AuCu2In (P-3m1)

This crystal was built from AuAg2In (P-3m1; itself made from Ag by substitution) by replacing Ag by Cu.

PBEsol: plane-wave DFT, gave the structure
PET-MAD-S 1.6: machine-learned potential, relaxed for itself

Computing times, on virtual CPUs of a shared Intel Xeon (Granite Rapids) server
Method | k-points | One run
PBEsol | 15×15×4 | 33 s on 1 CPU
PET-MAD-S 1.6 | n/a | under 1 s on 1 CPU
One run is the wall time to compute the 4-atom cell from scratch, at fixed geometry with those k-points, plus any analysis of its bands, orbitals and charges, which differs between methods.

A machine-learned potential finds that this structure, once disturbed, distorts and gains at least 120 meV per atom. The plasma energy is the unscreened one, from the bands' slopes on the Fermi surface, which was sampled on a fine grid of its own, and not on the k-mesh. It is not the plasmon's energy, which is shifted by transitions between bands. Among metals that have been measured, Drude fits to optical data mostly come within 10% of such values for simple and noble metals. They are up to about 40% lower for transition metals and their compounds, and lower still for strongly correlated ones. The mean over directions is a root mean square. Spin-orbit coupling can matter with Au: in tests on metals with 5d elements, it lowered the plasma energy by 5% typically and 17% at most. The product ρλ of resistivity and mean free path follows from the Fermi surface alone, which was sampled on a fine grid of its own, and not on the k-mesh. It assumes one mean free path λ for all electrons, and gives neither ρ nor λ by itself. The smaller it is, the less resistivity a thin film's or wire's surfaces add. As a guide to real films it is rough: among metals that have been measured, fits to resistivity against thickness match it for some, and are larger for most, at times tenfold. The mean over directions is a harmonic one. Spin-orbit coupling can matter with Au: in tests on W and Pt, it raised ρλ by 10 to 25%.

The crystal is trigonal (P-3m1). Its primitive cell in POSCAR format:
AuCu2In
1.0
2.9714 0 0
-1.4857 2.5733 0
0 0 8.2446
Cu In Au
2 1 1
Direct
0.3333 0.6667 0.2565
0.6667 0.3333 0.7435
0 0 0
0 0 0.5

Property | PBEsol | PET-MAD-S 1.6
Formation energy (eV/atom) | 0.128 | 0.117
Volume per atom (Å³) | 15.76 | 16.15
Drude plasma energy (mean over directions), in eV | 7.72 | n/a
Resistivity times mean free path, ρλ (mean over directions), in 10⁻¹⁶ Ω m² | 8.8 | n/a

It has no band gap in PBEsol.

At 0 K, PBEsol finds no imaginary vibration at the zone centre, though PET-MAD-S 1.6 finds it unstable, with imaginary vibration in a supercell of 64 atoms (down to 51i cm⁻¹). In PBEsol it is unstable against its elements.